Crystal record: CaIn2TiO6 (R3)

The starting structure is a calculated one from the Alexandria database (agm004947586).

How was it computed?
The geometry is from r2SCAN (our DFT code, 500 eV cutoff) under symmetry constraints. Single-point runs followed with the hybrid HSE06 (VASP). Values from PBEsol (our DFT code) follow a separate relaxation.

Computing times, on virtual CPUs of a shared Intel Xeon server
Method | k-points | One run
r2SCAN (our DFT code) | 5×5×5 | 2.7 min on 1 CPU
PBEsol (our DFT code) | 5×5×5 | 2 min on 1 CPU
r2SCAN+D3(BJ) (our DFT code) | 5×5×5 | 59 s on 1 CPU
TASK (GPAW) | 5×5×5 | not given
HSE06 (VASP) | 3×3×3 | not given
DD-r2SCANH (VASP) | 3×3×3 | not given
HSE06+BSE (VASP) | 6×6×6 | not given
One run is the wall time to compute the 10-atom cell from scratch, at fixed geometry with those k-points, plus any analysis of its bands, orbitals and charges, which differs between methods. One run of DD-r2SCANH (VASP) leaves out the run for its permittivity. The time of a method with +BSE in its name includes its semilocal bands and screening, but not the run whose gap it borrows.

Where are the atoms?
The crystal is trigonal (R3). Its primitive cell in extended XYZ format, in Å:
10
Lattice="2.7242 1.5728 4.842 -2.7242 1.5728 4.842 0 -3.1457 4.842" pbc="T T T"
O -0.959 -1.44 7.975
O -0.767 1.551 7.975
O 1.726 -0.111 7.975
O 0.828 -1.253 5.704
O -1.5 -0.091 5.704
O 0.671 1.344 5.704
Ca 0 0 0.006
Ti 0 0 7.098
In 0 0 11.369
In 0 0 4.061

Ca has 6 O at 2.24 to 2.46 Å; Ti has 6 O at 1.94 to 2.05 Å; In has 6 O at 2.09 to 2.29 Å.

What does the calculation predict?
Property | Method and value
Band gap (eV) | r2SCAN gives 3.37, HSE06 gives 4.32, PBEsol gives 2.72
Formation energy (eV/atom) | r2SCAN gives −2.555, PBEsol gives −2.355
Volume per atom (Å³) | r2SCAN gives 12.45, PBEsol gives 12.38
Mean static permittivity | r2SCAN gives 16.9, PBEsol gives 18.0
Bulk modulus (GPa) | PBEsol gives 157
Harmonic-mean electron mass (m_e) | r2SCAN gives 0.456, PBEsol gives 0.429

In r2SCAN the gap is indirect; the valence edge is mainly O p. TASK in the program GPAW disagrees on the harmonic-mean electron mass, giving 2.769 m_e. Excitons were added by the Bethe-Salpeter equation (HSE06+BSE, in VASP), on PBEsol bands moved rigidly to the gap of HSE06. In tests, such excitons' binding energies lay up to 35% above those of published calculations. The ions are held still. In a polar crystal their screening weakens the real binding, at times severalfold if it is well under 1 eV. The equation's k-mesh and limited bands can put its refractive index 5% off, or 10% near the absorption edge. HSE06's gap is often 1 to 3 eV too narrow in a wide-gap crystal, and about 1 eV in a thin film, which puts the excitons too low by as much, and an index up to 15% too high. In HSE06+BSE, the lowest direct exciton's binding energy is 0.41 eV, the lowest bright exciton's energy is 3.97 eV and the mean refractive index at 589 nm is 2.27. The binding energy counts from the smallest direct gap, and that exciton is dark or weak.

What is known of its stability?
At 0 K, r2SCAN finds no imaginary vibration at the zone centre.